Relaxed structures: GeSb2STe3

One point defect at a time was put into a sheet of GeSb2STe3: Sb-on-S antisite; Sb vacancy (site 1 of 2); Sb vacancy (site 2 of 2). The perfect cell has 28 atoms. Its lattice was held, and the atoms relaxed.

A sheet of GeSb2STe3, relaxed in PBEsol (GPAW):
28
Lattice="8.1985 0 0 -4.0993 7.1001 0 0 0 23.566" pbc="T T F"
Te 0 0 6.59
Te 4.099 0 6.59
Te -2.05 3.55 6.59
Te 2.05 3.55 6.59
Ge 0 2.367 8.033
Ge 4.099 2.367 8.033
Ge -2.05 5.917 8.033
Ge 2.05 5.917 8.033
Te 2.05 1.183 10.174
Te 6.149 1.183 10.174
Te 0 4.733 10.174
Te 4.099 4.733 10.174
Sb 0 0 11.949
Sb 4.099 0 11.949
Sb -2.05 3.55 11.949
Sb 2.05 3.55 11.949
S 0 2.367 13.61
S 4.099 2.367 13.61
S -2.05 5.917 13.61
S 2.05 5.917 13.61
Sb 2.05 1.183 15.27
Sb 6.149 1.183 15.27
Sb 0 4.733 15.27
Sb 4.099 4.733 15.27
Te 0 0 17.016
Te 4.099 0 17.016
Te -2.05 3.55 17.016
Te 2.05 3.55 17.016

A neutral Sb-on-S antisite in a sheet of GeSb2STe3, 28-atom cell, spin-polarized, relaxed in PBEsol (GPAW):
28
Lattice="8.1985 0 0 -4.0993 7.1001 0 0 0 23.566" pbc="T T F"
Te 0 0.025 6.53
Te -2.028 3.538 6.53
Te 2.028 3.538 6.53
Te 4.099 0 6.581
Ge 0 2.367 8.026
Ge 4.099 2.399 7.976
Ge -2.077 5.901 7.976
Ge 2.077 5.901 7.976
Te 4.099 4.733 9.892
Te 2.068 1.173 10.155
Te 6.131 1.173 10.155
Te 0 4.754 10.155
Sb 2.1 3.579 11.89
Sb 6.099 3.579 11.89
Sb 4.099 7.042 11.89
Sb 4.099 0 11.993
S 4.099 2.337 13.638
Sb 0 2.367 13.611
S -2.024 5.931 13.638
S 2.024 5.931 13.638
Sb 4.099 4.733 15.266
Sb 2.113 1.147 15.392
Sb 6.085 1.147 15.392
Sb 0 4.807 15.392
Te 2.072 3.563 17.055
Te 6.127 3.563 17.055
Te 4.099 7.075 17.055
Te 4.099 0 17.291

A neutral Sb vacancy (site 1 of 2) in a sheet of GeSb2STe3, 28-atom cell, relaxed in PBEsol (GPAW):
27
Lattice="8.1985 0 0 -4.0993 7.1001 0 0 0 23.566" pbc="T T F"
Te 0 0 6.626
Te 4.099 0.093 6.763
Te 2.13 3.504 6.763
Te 6.069 3.504 6.763
Ge 0 2.349 8.087
Ge -2.065 5.926 8.087
Ge 2.065 5.926 8.087
Ge 4.099 2.367 8.542
Te 0 4.733 10.124
Te 1.992 1.15 10.167
Te 6.206 1.15 10.167
Te 4.099 4.799 10.167
Sb -2.04 3.556 11.935
Sb 2.04 3.556 11.935
Sb 0 7.089 11.935
S 0 2.447 13.534
S 4.099 2.367 13.547
S -1.98 5.876 13.534
S 1.98 5.876 13.534
Sb 0 4.733 15.124
Sb 2.044 1.18 15.172
Sb 6.154 1.18 15.172
Sb 4.099 4.74 15.172
Te 0 0 16.916
Te 4.099 0.031 16.916
Te 2.076 3.535 16.916
Te 6.122 3.535 16.916

A neutral Sb vacancy (site 2 of 2) in a sheet of GeSb2STe3, 28-atom cell, spin-polarized, relaxed in PBEsol (GPAW):
27
Lattice="8.1985 0 0 -4.0993 7.1001 0 0 0 23.566" pbc="T T F"
Te -2.05 3.55 6.593
Te 0.01 0.006 6.672
Te 4.089 0.006 6.672
Te 2.05 3.539 6.672
Ge -0.04 2.39 8.098
Ge 4.139 2.39 8.098
Ge -2.05 5.87 8.098
Ge 2.05 5.917 8.143
Te 2.05 1.183 10.137
Te 6.149 1.167 10.131
Te 0.015 4.742 10.131
Te 4.085 4.742 10.131
Sb 0.028 0.016 12.009
Sb 4.071 0.016 12.009
Sb 2.05 3.517 12.009
Sb -2.05 3.55 12.036
S -0.046 2.394 13.471
S 4.146 2.394 13.471
S -2.05 5.863 13.471
S 2.05 5.917 13.601
Sb 6.149 1.137 15.335
Sb 0.04 4.756 15.335
Sb 4.059 4.756 15.335
Te 0.159 0.092 16.85
Te 3.94 0.092 16.85
Te 2.05 3.366 16.85
Te -2.05 3.55 17
